Relaxed structures: SrAl

In SrAl, every Al atom was replaced by Zn, Pd or Sn. Each began in the structure of SrAl, and the atoms and the lattice relaxed within its symmetry.

SrAl (Cmcm), relaxed in r2SCAN (our DFT code):
{"group": "Cmcm", "cell": {"a": 4.916, "b": 12.128, "c": 4.552}, "sites": [["Al", "4c", 0, 0.4436, 0.75], ["Sr", "4c", 0, 0.1423, 0.75]]}

SrAl (Cmcm), relaxed in AM05 (VASP):
{"group": "Cmcm", "cell": {"a": 4.797, "b": 12.078, "c": 4.53}, "sites": [["Al", "4c", 0, 0.4428, 0.75], ["Sr", "4c", 0, 0.1435, 0.75]]}

SrAl (Cmcm), relaxed in SG4 (VASP):
{"group": "Cmcm", "cell": {"a": 4.748, "b": 12.152, "c": 4.528}, "sites": [["Al", "4c", 0, 0.4426, 0.75], ["Sr", "4c", 0, 0.1443, 0.75]]}

SrAl (Cmcm), relaxed in r2SCAN+D3(BJ) (our DFT code):
{"group": "Cmcm", "cell": {"a": 4.891, "b": 12.009, "c": 4.537}, "sites": [["Al", "4c", 0, 0.4432, 0.75], ["Sr", "4c", 0, 0.1428, 0.75]]}

SrAl (Cmcm), relaxed in OFR2 (VASP):
{"group": "Cmcm", "cell": {"a": 4.841, "b": 12.061, "c": 4.522}, "sites": [["Al", "4c", 0, 0.4423, 0.75], ["Sr", "4c", 0, 0.1426, 0.75]]}

SrAl (Cmcm), relaxed in HSE06 (our DFT code):
{"group": "Cmcm", "cell": {"a": 4.889, "b": 12.247, "c": 4.544}, "sites": [["Al", "4c", 0, 0.4441, 0.75], ["Sr", "4c", 0, 0.1428, 0.75]]}

SrZn (Cmcm), relaxed in r2SCAN (our DFT code):
{"group": "Cmcm", "cell": {"a": 4.78, "b": 11.454, "c": 4.58}, "sites": [["Sr", "4c", 0, 0.1443, 0.75], ["Zn", "4c", 0, 0.4484, 0.75]]}

SrZn (Cmcm), relaxed in PBEsol (our DFT code):
{"group": "Cmcm", "cell": {"a": 4.667, "b": 11.425, "c": 4.511}, "sites": [["Sr", "4c", 0, 0.144, 0.75], ["Zn", "4c", 0, 0.4462, 0.75]]}

SrZn (Cmcm), relaxed in AM05 (VASP):
{"group": "Cmcm", "cell": {"a": 4.669, "b": 11.58, "c": 4.529}, "sites": [["Sr", "4c", 0, 0.1441, 0.75], ["Zn", "4c", 0, 0.4463, 0.75]]}

SrZn (Cmcm), relaxed in SG4 (VASP):
{"group": "Cmcm", "cell": {"a": 4.661, "b": 11.546, "c": 4.531}, "sites": [["Sr", "4c", 0, 0.1442, 0.75], ["Zn", "4c", 0, 0.4463, 0.75]]}

SrZn (Cmcm), relaxed in r2SCAN+D3(BJ) (our DFT code):
{"group": "Cmcm", "cell": {"a": 4.732, "b": 11.338, "c": 4.554}, "sites": [["Sr", "4c", 0, 0.1451, 0.75], ["Zn", "4c", 0, 0.4479, 0.75]]}

SrZn (Cmcm), relaxed in HSE06 (our DFT code):
{"group": "Cmcm", "cell": {"a": 4.804, "b": 11.818, "c": 4.631}, "sites": [["Sr", "4c", 0, 0.1436, 0.75], ["Zn", "4c", 0, 0.4462, 0.75]]}

SrPd (Cmcm), relaxed in AM05 (VASP):
{"group": "Cmcm", "cell": {"a": 4.234, "b": 11.214, "c": 4.476}, "sites": [["Pd", "4c", 0, 0.4308, 0.25], ["Sr", "4c", 0, 0.1397, 0.25]]}

SrPd (Cmcm), relaxed in SG4 (VASP):
{"group": "Cmcm", "cell": {"a": 4.237, "b": 11.211, "c": 4.463}, "sites": [["Pd", "4c", 0, 0.4312, 0.25], ["Sr", "4c", 0, 0.1401, 0.25]]}

SrPd (Cmcm), relaxed in r2SCAN+D3(BJ) (our DFT code):
{"group": "Cmcm", "cell": {"a": 4.19, "b": 11.228, "c": 4.494}, "sites": [["Pd", "4c", 0, 0.4276, 0.25], ["Sr", "4c", 0, 0.1395, 0.25]]}

SrPd (Cmcm), relaxed in HSE06 (our DFT code):
{"group": "Cmcm", "cell": {"a": 4.251, "b": 11.427, "c": 4.552}, "sites": [["Pd", "4c", 0, 0.4276, 0.25], ["Sr", "4c", 0, 0.138, 0.25]]}

SrSn (Cmcm), relaxed in r2SCAN (our DFT code):
{"group": "Cmcm", "cell": {"a": 5.093, "b": 12.061, "c": 4.546}, "sites": [["Sn", "4c", 0, 0.4214, 0.75], ["Sr", "4c", 0, 0.1346, 0.75]]}

SrSn (Cmcm), relaxed in AM05 (VASP):
{"group": "Cmcm", "cell": {"a": 5.024, "b": 12.024, "c": 4.501}, "sites": [["Sn", "4c", 0, 0.4213, 0.75], ["Sr", "4c", 0, 0.1355, 0.75]]}

SrSn (Cmcm), relaxed in SG4 (VASP):
{"group": "Cmcm", "cell": {"a": 5.008, "b": 12.031, "c": 4.49}, "sites": [["Sn", "4c", 0, 0.4214, 0.75], ["Sr", "4c", 0, 0.1365, 0.75]]}

SrSn (Cmcm), relaxed in r2SCAN+D3(BJ) (our DFT code):
{"group": "Cmcm", "cell": {"a": 5.062, "b": 11.98, "c": 4.519}, "sites": [["Sn", "4c", 0, 0.4211, 0.75], ["Sr", "4c", 0, 0.1348, 0.75]]}

SrSn (Cmcm), relaxed in HSE06 (our DFT code):
{"group": "Cmcm", "cell": {"a": 5.099, "b": 12.056, "c": 4.543}, "sites": [["Sn", "4c", 0, 0.422, 0.75], ["Sr", "4c", 0, 0.1346, 0.75]]}

SrZn (Cmcm), held on the lattice of SrAl, relaxed in r2SCAN (our DFT code):
{"group": "Cmcm", "cell": {"a": 4.916, "b": 12.13, "c": 4.551}, "sites": [["Sr", "4c", 0, 0.1405, 0.75], ["Zn", "4c", 0, 0.4506, 0.75]]}

SrZn (Cmcm), held on the lattice of SrAl, relaxed in PBEsol (our DFT code):
{"group": "Cmcm", "cell": {"a": 4.775, "b": 12.046, "c": 4.522}, "sites": [["Sr", "4c", 0, 0.1408, 0.75], ["Zn", "4c", 0, 0.4484, 0.75]]}

SrZn (Cmcm), held on the lattice of SrAl, relaxed in AM05 (VASP):
{"group": "Cmcm", "cell": {"a": 4.796, "b": 12.079, "c": 4.53}, "sites": [["Sr", "4c", 0, 0.1413, 0.75], ["Zn", "4c", 0, 0.4482, 0.75]]}

SrZn (Cmcm), held on the lattice of SrAl, relaxed in SG4 (VASP):
{"group": "Cmcm", "cell": {"a": 4.739, "b": 12.165, "c": 4.531}, "sites": [["Sr", "4c", 0, 0.1412, 0.75], ["Zn", "4c", 0, 0.4482, 0.75]]}

SrZn (Cmcm), held on the lattice of SrAl, relaxed in r2SCAN+D3(BJ) (our DFT code):
{"group": "Cmcm", "cell": {"a": 4.891, "b": 12.009, "c": 4.536}, "sites": [["Sr", "4c", 0, 0.1413, 0.75], ["Zn", "4c", 0, 0.4498, 0.75]]}

SrZn (Cmcm), held on the lattice of SrAl, relaxed in HSE06 (our DFT code):
{"group": "Cmcm", "cell": {"a": 4.89, "b": 12.247, "c": 4.543}, "sites": [["Sr", "4c", 0, 0.1414, 0.75], ["Zn", "4c", 0, 0.4467, 0.75]]}
